Relaxed structures: TiNiSi

In TiNiSi, every Ti atom was replaced by V, Zr or Nb. Each began in the structure of TiNiSi, and the atoms and the lattice relaxed within its symmetry.

TiNiSi (P63mc), relaxed in SOGGA (VASP):
{"group": "P6_3mc", "cell": {"a": 3.897, "c": 5.91}, "sites": [["Ni", "2b", "1/3", "2/3", 0.1768], ["Si", "2b", "1/3", "2/3", 0.7662], ["Ti", "2a", 0, 0, 0.0001]]}

TiNiSi (P63mc), relaxed in LDA (Quantum ESPRESSO):
{"group": "P6_3mc", "cell": {"a": 3.865, "c": 5.908}, "sites": [["Ni", "2b", "1/3", "2/3", 0.1741], ["Si", "2b", "1/3", "2/3", 0.7676], ["Ti", "2a", 0, 0, 0.0015]]}

TiNiSi (P63mc), relaxed in r2SCAN (our DFT code):
{"group": "P6_3mc", "cell": {"a": 3.905, "c": 6.034}, "sites": [["Ni", "2b", "1/3", "2/3", 0.1711], ["Si", "2b", "1/3", "2/3", 0.7697], ["Ti", "2a", 0, 0, 0.0024]]}

TiNiSi (P63mc), relaxed in HSE06 (our DFT code):
{"group": "P6_3mc", "cell": {"a": 3.896, "c": 6.003}, "sites": [["Ni", "2b", "1/3", "2/3", 0.1729], ["Si", "2b", "1/3", "2/3", 0.7694], ["Ti", "2a", 0, 0, 0.0009]]}

VNiSi (P63/mmc), relaxed in SOGGA (VASP):
{"group": "P6_3/mmc", "cell": {"a": 3.95, "c": 5.167}, "sites": [["Ni", "2d", "1/3", "2/3", 0.75], ["Si", "2c", "1/3", "2/3", 0.25], ["V", "2a", 0, 0, 0]]}

VNiSi (P63/mmc), relaxed in LDA (Quantum ESPRESSO):
{"group": "P6_3/mmc", "cell": {"a": 3.922, "c": 5.142}, "sites": [["Ni", "2d", "1/3", "2/3", 0.75], ["Si", "2c", "1/3", "2/3", 0.25], ["V", "2a", 0, 0, 0]]}

ZrNiSi (P63mc), relaxed in SOGGA (VASP):
{"group": "P6_3mc", "cell": {"a": 3.994, "c": 6.434}, "sites": [["Ni", "2b", "1/3", "2/3", 0.1824], ["Si", "2b", "1/3", "2/3", 0.7631], ["Zr", "2a", 0, 0, 0.4976]]}

ZrNiSi (P63mc), relaxed in LDA (Quantum ESPRESSO):
{"group": "P6_3mc", "cell": {"a": 3.967, "c": 6.424}, "sites": [["Ni", "2b", "1/3", "2/3", 0.1805], ["Si", "2b", "1/3", "2/3", 0.764], ["Zr", "2a", 0, 0, 0.4987]]}

ZrNiSi (P63mc), relaxed in HSE06 (our DFT code):
{"group": "P6_3mc", "cell": {"a": 4.012, "c": 6.499}, "sites": [["Ni", "2b", "1/3", "2/3", 0.1783], ["Si", "2b", "1/3", "2/3", 0.7661], ["Zr", "2a", 0, 0, 0.4987]]}

NbNiSi (P63mc), relaxed in SOGGA (VASP):
{"group": "P6_3mc", "cell": {"a": 3.982, "c": 5.849}, "sites": [["Nb", "2a", 0, 0, 0.4944], ["Ni", "2b", "1/3", "2/3", 0.1921], ["Si", "2b", "1/3", "2/3", 0.7567]]}

NbNiSi (P63mc), relaxed in LDA (Quantum ESPRESSO):
{"group": "P6_3mc", "cell": {"a": 3.957, "c": 5.854}, "sites": [["Nb", "2a", 0, 0, 0.4958], ["Ni", "2b", "1/3", "2/3", 0.1886], ["Si", "2b", "1/3", "2/3", 0.7588]]}

NbNiSi (P63mc), relaxed in r2SCAN (our DFT code):
{"group": "P6_3mc", "cell": {"a": 4.006, "c": 5.93}, "sites": [["Nb", "2a", 0, 0, 0.4983], ["Ni", "2b", "1/3", "2/3", 0.184], ["Si", "2b", "1/3", "2/3", 0.7609]]}

NbNiSi (P63mc), relaxed in HSE06 (our DFT code):
{"group": "P6_3mc", "cell": {"a": 4.014, "c": 5.86}, "sites": [["Nb", "2a", 0, 0, 0.4994], ["Ni", "2b", "1/3", "2/3", 0.183], ["Si", "2b", "1/3", "2/3", 0.7608]]}

ZrNiSi (P63mc), held on the lattice of TiNiSi, relaxed in PBEsol (our DFT code):
{"group": "P6_3mc", "cell": {"a": 3.9, "c": 5.951}, "sites": [["Ni", "2b", "1/3", "2/3", 0.1863], ["Si", "2b", "1/3", "2/3", 0.7616], ["Zr", "2a", 0, 0, 0.4953]]}

ZrNiSi (P63mc), held on the lattice of TiNiSi, relaxed in SOGGA (VASP):
{"group": "P6_3mc", "cell": {"a": 3.897, "c": 5.91}, "sites": [["Ni", "2b", "1/3", "2/3", 0.1877], ["Si", "2b", "1/3", "2/3", 0.7608], ["Zr", "2a", 0, 0, 0.4947]]}

ZrNiSi (P63mc), held on the lattice of TiNiSi, relaxed in LDA (Quantum ESPRESSO):
{"group": "P6_3mc", "cell": {"a": 3.865, "c": 5.908}, "sites": [["Ni", "2b", "1/3", "2/3", 0.1859], ["Si", "2b", "1/3", "2/3", 0.7619], ["Zr", "2a", 0, 0, 0.4954]]}

ZrNiSi (P63mc), held on the lattice of TiNiSi, relaxed in r2SCAN (our DFT code):
{"group": "P6_3mc", "cell": {"a": 3.905, "c": 6.034}, "sites": [["Ni", "2b", "1/3", "2/3", 0.1838], ["Si", "2b", "1/3", "2/3", 0.7635], ["Zr", "2a", 0, 0, 0.496]]}

ZrNiSi (P63mc), held on the lattice of TiNiSi, relaxed in HSE06 (our DFT code):
{"group": "P6_3mc", "cell": {"a": 3.896, "c": 6.004}, "sites": [["Ni", "2b", "1/3", "2/3", 0.1835], ["Si", "2b", "1/3", "2/3", 0.7639], ["Zr", "2a", 0, 0, 0.4958]]}
